Relaxed structures: TaIrSi

In TaIrSi, one Si atom in 16 was replaced by Al, Ge or As. All runs used one cell of 48 atoms, in which the atoms and the lattice relaxed.

TaIrSi (F-43m), relaxed in r2SCAN+D3(BJ)-ATM:
{"group": "F-43m", "cell": {"a": 5.905}, "sites": [["Ir", "4c", 0.25, 0.25, 0.25], ["Si", "4b", 0, 0, 0.5], ["Ta", "4a", 0, 0, 0]]}

TaIrSi (F-43m), relaxed in HSE06:
{"group": "F-43m", "cell": {"a": 5.903}, "sites": [["Ir", "4c", 0.25, 0.25, 0.25], ["Si", "4b", 0, 0, 0.5], ["Ta", "4a", 0, 0, 0]]}

TaIrSi (F-43m), relaxed in HSEsol:
{"group": "F-43m", "cell": {"a": 5.872}, "sites": [["Ir", "4c", 0.25, 0.25, 0.25], ["Si", "4b", 0, 0, 0.5], ["Ta", "4a", 0, 0, 0]]}

Al substituting for Si in TaIrSi (F-43m), 1 in 16, relaxed in r2SCAN:
{"group": "I-43m", "cell": {"a": 11.847}, "sites": [["Al", "2a", 0, 0, 0], ["Ir", "8c", 0.1266, 0.1266, 0.8734], ["Ir", "24g", 0.1247, 0.3752, 0.6248], ["Si", "6b", 0, 0, 0.5], ["Si", "24g", 0.0002, 0.25, 0.75], ["Ta", "8c", 0.2494, 0.2494, 0.2494], ["Ta", "12d", 0, 0.25, 0.5], ["Ta", "12e", 0, 0, 0.2504]]}

Al substituting for Si in TaIrSi (F-43m), 1 in 16, relaxed in PBEsol:
{"group": "I-43m", "cell": {"a": 11.805}, "sites": [["Al", "2a", 0, 0, 0], ["Ir", "8c", 0.1267, 0.1267, 0.8733], ["Ir", "24g", 0.1247, 0.3751, 0.6249], ["Si", "6b", 0, 0, 0.5], ["Si", "24g", 0.0001, 0.25, 0.75], ["Ta", "8c", 0.2494, 0.2494, 0.2494], ["Ta", "12d", 0, 0.25, 0.5], ["Ta", "12e", 0, 0, 0.2504]]}

Al substituting for Si in TaIrSi (F-43m), 1 in 16, relaxed in r2SCAN+D3(BJ)-ATM:
{"group": "I-43m", "cell": {"a": 11.821}, "sites": [["Al", "2a", 0, 0, 0], ["Ir", "8c", 0.1266, 0.1266, 0.8734], ["Ir", "24g", 0.1247, 0.3751, 0.6249], ["Si", "6b", 0, 0, 0.5], ["Si", "24g", 0.0002, 0.25, 0.75], ["Ta", "8c", 0.2494, 0.2494, 0.2494], ["Ta", "12d", 0, 0.25, 0.5], ["Ta", "12e", 0, 0, 0.2504]]}

Al substituting for Si in TaIrSi (F-43m), 1 in 16, relaxed in HSE06:
{"group": "I-43m", "cell": {"a": 11.819}, "sites": [["Al", "2a", 0, 0, 0], ["Ir", "8c", 0.1267, 0.1267, 0.8733], ["Ir", "24g", 0.1248, 0.3752, 0.6248], ["Si", "6b", 0, 0, 0.5], ["Si", "24g", 0.0004, 0.2499, 0.7501], ["Ta", "8c", 0.2492, 0.2492, 0.2492], ["Ta", "12d", 0, 0.25, 0.5], ["Ta", "12e", 0, 0, 0.2502]]}

Ge substituting for Si in TaIrSi (F-43m), 1 in 16, relaxed in r2SCAN:
{"group": "I-43m", "cell": {"a": 11.843}, "sites": [["Ge", "2a", 0, 0, 0], ["Ir", "8c", 0.1268, 0.1268, 0.8732], ["Ir", "24g", 0.1247, 0.1247, 0.375], ["Si", "6b", 0, 0, 0.5], ["Si", "24g", 0.0004, 0.2501, 0.7499], ["Ta", "8c", 0.2494, 0.2494, 0.2494], ["Ta", "12d", 0, 0.25, 0.5], ["Ta", "12e", 0, 0, 0.2504]]}

Ge substituting for Si in TaIrSi (F-43m), 1 in 16, relaxed in PBEsol:
{"group": "I-43m", "cell": {"a": 11.801}, "sites": [["Ge", "2a", 0, 0, 0], ["Ir", "8c", 0.1268, 0.1268, 0.8732], ["Ir", "24g", 0.1247, 0.1247, 0.375], ["Si", "6b", 0, 0, 0.5], ["Si", "24g", 0.0003, 0.2501, 0.7499], ["Ta", "8c", 0.2493, 0.2493, 0.2493], ["Ta", "12d", 0, 0.25, 0.5], ["Ta", "12e", 0, 0, 0.2503]]}

Ge substituting for Si in TaIrSi (F-43m), 1 in 16, relaxed in r2SCAN+D3(BJ)-ATM:
{"group": "I-43m", "cell": {"a": 11.818}, "sites": [["Ge", "2a", 0, 0, 0], ["Ir", "8c", 0.1268, 0.1268, 0.8732], ["Ir", "24g", 0.1247, 0.1247, 0.375], ["Si", "6b", 0, 0, 0.5], ["Si", "24g", 0.0004, 0.2501, 0.7499], ["Ta", "8c", 0.2494, 0.2494, 0.2494], ["Ta", "12d", 0, 0.25, 0.5], ["Ta", "12e", 0, 0, 0.2504]]}

Ge substituting for Si in TaIrSi (F-43m), 1 in 16, relaxed in HSE06:
{"group": "I-43m", "cell": {"a": 11.815}, "sites": [["Ge", "2a", 0, 0, 0], ["Ir", "8c", 0.1267, 0.1267, 0.8733], ["Ir", "24g", 0.1247, 0.1247, 0.375], ["Si", "6b", 0, 0, 0.5], ["Si", "24g", 0.0004, 0.2501, 0.7499], ["Ta", "8c", 0.2494, 0.2494, 0.2494], ["Ta", "12d", 0, 0.25, 0.5], ["Ta", "12e", 0, 0, 0.2504]]}

Ge substituting for Si in TaIrSi (F-43m), 1 in 16, relaxed in HSEsol:
{"group": "I-43m", "cell": {"a": 11.752}, "sites": [["Ge", "2a", 0, 0, 0], ["Ir", "8c", 0.1267, 0.1267, 0.8733], ["Ir", "24g", 0.1247, 0.1247, 0.375], ["Si", "6b", 0, 0, 0.5], ["Si", "24g", 0.0003, 0.2501, 0.7499], ["Ta", "8c", 0.2494, 0.2494, 0.2494], ["Ta", "12d", 0, 0.25, 0.5], ["Ta", "12e", 0, 0, 0.2503]]}

As substituting for Si in TaIrSi (F-43m), 1 in 16, spin-polarized, relaxed in r2SCAN:
{"group": "I-43m", "cell": {"a": 11.842}, "sites": [["As", "2a", 0, 0, 0], ["Ir", "8c", 0.1262, 0.1262, 0.8738], ["Ir", "24g", 0.1248, 0.1248, 0.3751], ["Si", "6b", 0, 0, 0.5], ["Si", "24g", 0.0003, 0.2502, 0.2502], ["Ta", "8c", 0.25, 0.25, 0.75], ["Ta", "12d", 0, 0.25, 0.5], ["Ta", "12e", 0, 0, 0.2519]]}

As substituting for Si in TaIrSi (F-43m), 1 in 16, spin-polarized, relaxed in PBEsol:
{"group": "I-43m", "cell": {"a": 11.8}, "sites": [["As", "2a", 0, 0, 0], ["Ir", "8c", 0.1262, 0.1262, 0.8738], ["Ir", "24g", 0.1248, 0.1248, 0.3751], ["Si", "6b", 0, 0, 0.5], ["Si", "24g", 0.0002, 0.2503, 0.2503], ["Ta", "8c", 0.25, 0.25, 0.25], ["Ta", "12d", 0, 0.25, 0.5], ["Ta", "12e", 0, 0, 0.2517]]}

As substituting for Si in TaIrSi (F-43m), 1 in 16, spin-polarized, relaxed in r2SCAN+D3(BJ)-ATM:
{"group": "I-43m", "cell": {"a": 11.817}, "sites": [["As", "2a", 0, 0, 0], ["Ir", "8c", 0.1262, 0.1262, 0.8738], ["Ir", "24g", 0.1248, 0.1248, 0.3751], ["Si", "6b", 0, 0, 0.5], ["Si", "24g", 0.0003, 0.2502, 0.2502], ["Ta", "8c", 0.25, 0.25, 0.75], ["Ta", "12d", 0, 0.25, 0.5], ["Ta", "12e", 0, 0, 0.2518]]}
